Relaxed structures: W2MoS3Se3

In W2MoS3Se3, every Mo atom was replaced by V, Nb or Sn. Each began in the structure of W2MoS3Se3, and the atoms and the lattice relaxed within its symmetry.

W2MoS3Se3 (Cm), relaxed in r2SCAN+D3(BJ):
{"group": "Cm", "cell": {"a": 16.79, "b": 3.238, "c": 6.658, "beta": 106.9}, "sites": [["Mo", "2a", 0.4991, 0.5, 0.0043], ["S", "2a", 0.1378, 0, 0.2419], ["S", "2a", 0.4173, 0, 0.7634], ["S", "2a", 0.4741, 0, 0.2481], ["Se", "2a", 0.0793, 0, 0.7372], ["Se", "2a", 0.2494, 0.5, 0.7433], ["Se", "2a", 0.309, 0.5, 0.2694], ["W", "2a", 0.1657, 0.5, 0.0039], ["W", "2a", 0.337, 0, 0.0066]]}

W2MoS3Se3 (Cm), relaxed in rVV10:
{"group": "Cm", "cell": {"a": 17.052, "b": 3.289, "c": 6.701, "beta": 107.15}, "sites": [["Mo", "2a", 0.0009, 0, 0.9956], ["S", "2a", 0.0254, 0.5, 0.7495], ["S", "2a", 0.0831, 0.5, 0.2386], ["S", "2a", 0.3618, 0.5, 0.7558], ["Se", "2a", 0.1903, 0, 0.7265], ["Se", "2a", 0.2512, 0, 0.2601], ["Se", "2a", 0.4214, 0.5, 0.2667], ["W", "2a", 0.1628, 0.5, 0.9931], ["W", "2a", 0.3344, 0, 0.9958]]}

W2VS3Se3 (Cm), relaxed in rVV10:
{"group": "Cm", "cell": {"a": 17.084, "b": 3.293, "c": 6.61, "beta": 108.23}, "sites": [["S", "2a", 0.0231, 0.5, 0.7548], ["S", "2a", 0.0817, 0.5, 0.2324], ["S", "2a", 0.3632, 0.5, 0.7599], ["Se", "2a", 0.1876, 0, 0.7203], ["Se", "2a", 0.2527, 0, 0.2661], ["Se", "2a", 0.4245, 0.5, 0.2651], ["V", "2a", 0.0023, 0, 0.9942], ["W", "2a", 0.1633, 0.5, 0.993], ["W", "2a", 0.3329, 0, 0.9959]]}

W2NbS3Se3 (Cm), relaxed in r2SCAN+D3(BJ):
{"group": "Cm", "cell": {"a": 17.135, "b": 3.298, "c": 6.548, "beta": 107.53}, "sites": [["Nb", "2a", 0.4976, 0.5, 0.0056], ["S", "2a", 0.1403, 0, 0.2423], ["S", "2a", 0.4143, 0, 0.7577], ["S", "2a", 0.4721, 0, 0.2551], ["Se", "2a", 0.0816, 0, 0.7349], ["Se", "2a", 0.2494, 0.5, 0.7412], ["Se", "2a", 0.3096, 0.5, 0.2711], ["W", "2a", 0.1677, 0.5, 0.004], ["W", "2a", 0.3361, 0, 0.0064]]}

W2NbS3Se3 (Cm), relaxed in rVV10:
{"group": "Cm", "cell": {"a": 17.378, "b": 3.347, "c": 6.613, "beta": 107.78}, "sites": [["Nb", "2a", 0.0023, 0, 0.9943], ["S", "2a", 0.0271, 0.5, 0.7431], ["S", "2a", 0.0859, 0.5, 0.2436], ["S", "2a", 0.3594, 0.5, 0.7559], ["Se", "2a", 0.1897, 0, 0.7254], ["Se", "2a", 0.2512, 0, 0.2617], ["Se", "2a", 0.4193, 0.5, 0.2685], ["W", "2a", 0.1637, 0.5, 0.9934], ["W", "2a", 0.3325, 0, 0.9958]]}

W2SnS3Se3 (Cm), relaxed in rVV10:
{"group": "Cm", "cell": {"a": 18.669, "b": 3.416, "c": 6.597, "beta": 109.54}, "sites": [["S", "2a", 0.1543, 0, 0.2404], ["S", "2a", 0.3992, 0, 0.7572], ["S", "2a", 0.4576, 0, 0.2641], ["Se", "2a", 0.0914, 0, 0.7313], ["Se", "2a", 0.2481, 0.5, 0.726], ["Se", "2a", 0.312, 0.5, 0.282], ["Sn", "2a", 0.4984, 0.5, 0.0124], ["W", "2a", 0.1801, 0.5, 0.9994], ["W", "2a", 0.3277, 0, 0.0056]]}
